Crystal record: SrLaNi2Sb2 (P-3m1)

This crystal was modelled from BaLaPd2Sb2 (P-3m1) by replacing Ba by Sr, then replacing Pd by Ni.

Method
The DFT code relaxed the cell in r2SCAN, with the DFT code's soft PAW datasets, plane waves to 500 eV, Gaussian smearing of 0.1 eV. A copy was also relaxed with the hybrid HSE06, PBEsol and the machine-learned potential SevenNet-l3i5.

Computing times, on virtual CPUs of a shared Intel Xeon server
Method | k-points | One run
r2SCAN | 9×9×4 | 81 s on 1 CPU
PBEsol | 9×9×4 | 60 s on 1 CPU
r2SCAN+rVV10 | 9×9×4 | 69 s on 1 CPU
HSE06 | 7×7×3 | 1.9 min on 2 CPUs
SevenNet-l3i5 | n/a | under 1 s on 1 CPU
One run is the wall time to compute the 6-atom cell from scratch, at fixed geometry with those k-points, plus any analysis of its bands, orbitals and charges, which differs between methods.

The properties listed below are for a state with no moment on Ni. HSE06 tends to make a metal's bands too wide and its moments too large, so a GGA is often nearer to measurement. The density of states is a broadened average over interpolated bands, and can be 20% or more from the value at the Fermi level itself.

Properties
Property | r2SCAN | HSE06 | PBEsol | SevenNet-l3i5
Formation energy (eV/atom) | −0.864 | −0.902 | −0.776 | −0.795
Volume per atom (Å³) | 24.61 | 24.45 | 23.77 | 24.42
Bulk modulus (GPa) | n/a | 71 | 74 | 68
Density of states at E_F (states/eV per atom) | 0.52 | 0.27 | 0.69 | n/a
Shear modulus (GPa) | n/a | 31 | 29 | 28
Debye temperature from elasticity (K) | n/a | 248 | 238 | 236
Highest phonon at Γ (cm⁻¹) | 217 | 215 | 226 | 172

It has no band gap in r2SCAN, and the states at the Fermi level are mainly Ni d and Sb p. It has none in HSE06 either.

Stability
At 0 K, r2SCAN finds no imaginary vibration at the zone centre.

Structure
{"space_group": "P-3m1 (No. 164)", "abc_angstrom": [4.359, 4.359, 8.976], "angles": [90, 90, 120], "sites": [["Ni", "2d", 0.3333, 0.6667, 0.2722], ["Sb", "2d", 0.6667, 0.3333, 0.2536], ["Sr", "1a", 0, 0, 0], ["La", "1b", 0, 0, 0.5]]}